Relaxed structures: LaIrRhSb2

Films of LaIrRhSb2 with (100) faces were cut to different thicknesses. Each has the bulk's composition, and bare surfaces. Indices refer to the conventional cell of the ordered crystal (P4/nmm). The in-plane lattice was held at the bulk's, and all atoms relaxed.

LaIrRhSb2 (P4/nmm), relaxed in PBEsol:
{"group": "P4/nmm", "origin": 2, "cell": {"a": 4.552, "c": 10.339}, "sites": [["Ir", "2c", 0.25, 0.25, 0.3775], ["La", "2c", 0.25, 0.25, 0.752], ["Rh", "2a", 0.25, 0.75, 0], ["Sb", "2b", 0.25, 0.75, 0.5], ["Sb", "2c", 0.25, 0.25, 0.1281]]}

The (100) surface of LaIrRhSb2 (P4/nmm), 4.6 Å film, relaxed in r2SCAN:
10
Lattice="4.6029 0 0 0 10.3463 0 0 0 15.2759" pbc="T T F"
Sb 2.301 4.832 5.94
Sb 0 1.498 6.317
La 0 7.811 6.766
Rh 2.301 0.454 7.024
Ir 0 4.117 7.182
Ir 2.301 6.229 8.094
Rh 0 9.893 8.252
La 2.301 2.535 8.51
Sb 2.301 8.849 8.959
Sb 0 5.515 9.336

The (100) surface of LaIrRhSb2 (P4/nmm), 4.6 Å film, relaxed in PBEsol:
10
Lattice="4.5519 0 0 0 10.3393 0 0 0 15.2759" pbc="T T F"
Sb 2.276 4.815 5.927
Sb 0 1.524 6.337
La 0 7.773 6.78
Rh 2.276 0.457 7.037
Ir 0 4.133 7.189
Ir 2.276 6.206 8.087
Rh 0 9.882 8.239
La 2.276 2.566 8.496
Sb 2.276 8.815 8.939
Sb 0 5.524 9.349

The (100) surface of LaIrRhSb2 (P4/nmm), 6.8 Å film, relaxed in r2SCAN:
15
Lattice="4.6029 0 0 0 10.3463 0 0 0 17.5519" pbc="T T F"
Sb 2.301 5.186 6.244
Sb 0 1.24 6.339
Ir 0 3.893 6.61
La 0 7.764 6.682
Rh 2.301 0.185 6.807
La 2.301 2.518 8.776
Sb 0 5.193 8.776
Ir 2.301 6.417 8.776
Sb 2.301 8.988 8.776
Rh 0 10.268 8.776
Rh 2.301 0.185 10.745
Ir 0 3.893 10.942
La 0 7.764 10.87
Sb 0 1.24 11.213
Sb 2.301 5.186 11.308

The (100) surface of LaIrRhSb2 (P4/nmm), 6.8 Å film, relaxed in PBEsol:
15
Lattice="4.5519 0 0 0 10.3393 0 0 0 17.5519" pbc="T T F"
Sb 2.276 5.191 6.261
Sb 0 1.252 6.363
Ir 0 3.879 6.616
La 0 7.758 6.718
Rh 2.276 0.178 6.826
La 2.276 2.519 8.776
Sb 0 5.179 8.776
Ir 2.276 6.411 8.776
Sb 2.276 8.969 8.776
Rh 0 10.276 8.776
Rh 2.276 0.178 10.726
La 0 7.758 10.834
Ir 0 3.879 10.936
Sb 0 1.252 11.189
Sb 2.276 5.191 11.291

The (100) surface of LaIrRhSb2 (P4/nmm), 9.1 Å film, relaxed in r2SCAN:
20
Lattice="4.6029 0 0 0 10.3463 0 0 0 19.8278" pbc="T T F"
Sb 2.301 5.12 6.151
Sb 0 1.148 6.344
Ir 0 3.82 6.563
La 0 7.745 6.805
Rh 2.301 0.098 6.925
La 2.301 2.544 8.507
Ir 2.301 6.348 8.637
Sb 0 5.109 8.776
Rh 0 10.238 8.758
Sb 2.301 8.92 8.98
Sb 0 1.426 10.848
Rh 2.301 0.108 11.07
Sb 2.301 5.237 11.051
Ir 0 3.999 11.191
La 0 7.803 11.32
Rh 0 10.249 12.903
La 2.301 2.601 13.023
Ir 2.301 6.526 13.265
Sb 2.301 9.198 13.484
Sb 0 5.227 13.677

The (100) surface of LaIrRhSb2 (P4/nmm), 9.1 Å film, relaxed in PBEsol:
20
Lattice="4.5519 0 0 0 10.3393 0 0 0 19.8278" pbc="T T F"
Sb 2.276 5.107 6.189
Sb 0 1.135 6.363
Ir 0 3.784 6.588
La 0 7.754 6.851
Rh 2.276 0.073 6.953
La 2.276 2.535 8.521
Ir 2.276 6.351 8.64
Sb 0 5.095 8.783
Rh 0 10.227 8.768
Sb 2.276 8.904 9.006
Sb 0 1.435 10.821
Sb 2.276 5.244 11.045
Rh 2.276 0.113 11.06
Ir 0 3.989 11.188
La 0 7.804 11.306
Rh 0 10.266 12.875
La 2.276 2.586 12.977
Ir 2.276 6.556 13.24
Sb 2.276 9.204 13.465
Sb 0 5.232 13.639
